Relaxed structures: Mg4Au3Ga

In Mg4Au3Ga, every Ga atom was replaced by Al or Sn. Each began in the structure of Mg4Au3Ga, and the atoms and the lattice relaxed within its symmetry.

Mg4Au3Ga (R-3m), relaxed in MS-PBEl (VASP):
{"group": "R-3m", "cell": {"a": 4.648, "c": 22.826}, "sites": [["Au", "3a", 0, 0, 0], ["Au", "6c", 0, 0, 0.2467], ["Ga", "3b", 0, 0, 0.5], ["Mg", "6c", 0, 0, 0.122], ["Mg", "6c", 0, 0, 0.3722]]}

Mg4Au3Al (R-3m), unstable to distortion according to a learned potential, relaxed in PBEsol (VASP):
{"group": "R-3m", "cell": {"a": 4.624, "c": 22.82}, "sites": [["Al", "3b", 0, 0, 0.5], ["Au", "3a", 0, 0, 0], ["Au", "6c", 0, 0, 0.241], ["Mg", "6c", 0, 0, 0.1194], ["Mg", "6c", 0, 0, 0.3706]]}

Mg4Au3Al (R-3m), unstable to distortion according to a learned potential, relaxed in MS-PBEl (VASP):
{"group": "R-3m", "cell": {"a": 4.65, "c": 22.961}, "sites": [["Al", "3b", 0, 0, 0.5], ["Au", "3a", 0, 0, 0], ["Au", "6c", 0, 0, 0.2403], ["Mg", "6c", 0, 0, 0.1189], ["Mg", "6c", 0, 0, 0.3703]]}

Mg4Au3Sn (R-3m), relaxed in PBEsol (VASP):
{"group": "R-3m", "cell": {"a": 4.699, "c": 23.222}, "sites": [["Au", "3a", 0, 0, 0], ["Au", "6c", 0, 0, 0.2486], ["Mg", "6c", 0, 0, 0.1179], ["Mg", "6c", 0, 0, 0.3695], ["Sn", "3b", 0, 0, 0.5]]}

Mg4Au3Sn (R-3m), relaxed in MS-PBEl (VASP):
{"group": "R-3m", "cell": {"a": 4.725, "c": 23.302}, "sites": [["Au", "3a", 0, 0, 0], ["Au", "6c", 0, 0, 0.2474], ["Mg", "6c", 0, 0, 0.1176], ["Mg", "6c", 0, 0, 0.3691], ["Sn", "3b", 0, 0, 0.5]]}

Mg4Au3Sn (R-3m), held on the lattice of Mg4Au3Ga, relaxed in r2SCAN (VASP):
{"group": "R-3m", "cell": {"a": 4.633, "c": 22.745}, "sites": [["Au", "3a", 0, 0, 0], ["Au", "6c", 0, 0, 0.2485], ["Mg", "6c", 0, 0, 0.1187], ["Mg", "6c", 0, 0, 0.3699], ["Sn", "3b", 0, 0, 0.5]]}

Mg4Au3Sn (R-3m), held on the lattice of Mg4Au3Ga, relaxed in PBEsol (VASP):
{"group": "R-3m", "cell": {"a": 4.624, "c": 22.685}, "sites": [["Au", "3a", 0, 0, 0], ["Au", "6c", 0, 0, 0.2483], ["Mg", "6c", 0, 0, 0.1188], ["Mg", "6c", 0, 0, 0.3698], ["Sn", "3b", 0, 0, 0.5]]}

Mg4Au3Sn (R-3m), held on the lattice of Mg4Au3Ga, relaxed in MS-PBEl (VASP):
{"group": "R-3m", "cell": {"a": 4.648, "c": 22.825}, "sites": [["Au", "3a", 0, 0, 0], ["Au", "6c", 0, 0, 0.2475], ["Mg", "6c", 0, 0, 0.1184], ["Mg", "6c", 0, 0, 0.3695], ["Sn", "3b", 0, 0, 0.5]]}
